Crystal record: RhTeBr (R3m)

This crystal was derived from CoTeBr (R3m) by replacing Co by Rh.

Structure relaxed by rVV10 in our DFT code. Also run on that structure: the hybrid HSE06 (our DFT code) and the hybrid RS-DDH+SOC (our DFT code). Relaxed separately: r2SCAN+rVV10 (VASP).

Computing times, on virtual CPUs of a shared AMD EPYC server
Method | k-points | One run
rVV10 (our DFT code) | 11×11×11 | 43 s on 1 CPU
MGGAC (VASP) | 11×11×11 | not given
r2SCAN+rVV10 (VASP) | 11×11×11 | not given
RS-DDH+SOC (our DFT code) | 6×6×6 | 2.3 min on 4 CPUs
HSE06 (our DFT code) | 10×10×10 | 54 s on 6 CPUs
HSE06 (VASP) | 10×10×10 | not given
RPA@r2SCAN (VASP) | n/a | not given
PBEsol+DMFT (w2dynamics) | 12×12×12 | not given
One run is the wall time to compute the 3-atom cell from scratch, at fixed geometry with those k-points, plus any analysis of its bands, orbitals and charges, which differs between methods. HSE06 (VASP) takes its exact exchange from every second k-point along each axis. One run of RS-DDH+SOC (our DFT code) leaves out the run for its permittivity. The RPA's time for a cell covers about twenty starts of its program, on the primitive cell and several k-meshes, which count as one run. DMFT's k-points and times are for primitive cells, which can have fewer atoms, and one run covers its bands and all the iterations of its loop.

The formation energy's elemental references include the Br2 molecule. RS-DDH is a range-separated dielectric-dependent hybrid on PBE, with a quarter of exact exchange within the Thomas-Fermi range and a share 1/ε∞ beyond it. By the cell's electronic permittivity in r2SCAN, 1/ε∞ is 9.4%. The geometry comes from the rVV10 functional, which tends to make lattice constants too large, by up to about 3%.

Property | rVV10 | HSE06 | RS-DDH+SOC | r2SCAN+rVV10
Band gap (eV) | 0.63 | 1.29 | 1.11 | 1.03
Formation energy (eV/atom) | −0.540 | n/a | n/a | −0.636
Volume per atom (Å³) | 26.05 | n/a | n/a | 25.29
Harmonic-mean electron mass (m_e) | 0.618 | 0.555 | n/a | n/a
Harmonic-mean hole mass (m_e) | 0.91 | 0.81 | n/a | n/a

In rVV10 the gap is indirect; the valence edge is mainly Te p and Br p. Dynamical mean-field theory (PBEsol+DMFT in w2dynamics; U = 4.5 eV and J = 0.67 eV on Rh d; a static U of 3 eV on Br p and 2 eV on Te p) describes the paramagnet at 600 K. Such results depend on U and J, and a gap is typically 0.6 eV off. The paramagnet is an insulator, whose states are 44% Rh d just below the gap and 45% just above. It has a gap of about 0.8 eV and no large unscreened d moment.

The RPA's numerical error is about 5 meV per atom in a crystal with a clear gap and 15 in one without, or at times three times that, so it doesn't resolve smaller differences. In RPA@r2SCAN (VASP), at the rVV10 geometry and so with some strain energy, this crystal's formation energy from the elements is −0.525 eV/atom.

Trigonal, R3m (No. 160, hexagonal axes), with a = 3.811 Å, c = 18.638 Å
Rh 3a (0, 0, 0.9979)
Br 3a (0, 0, 0.7503)
Te 3a (0, 0, 0.2552)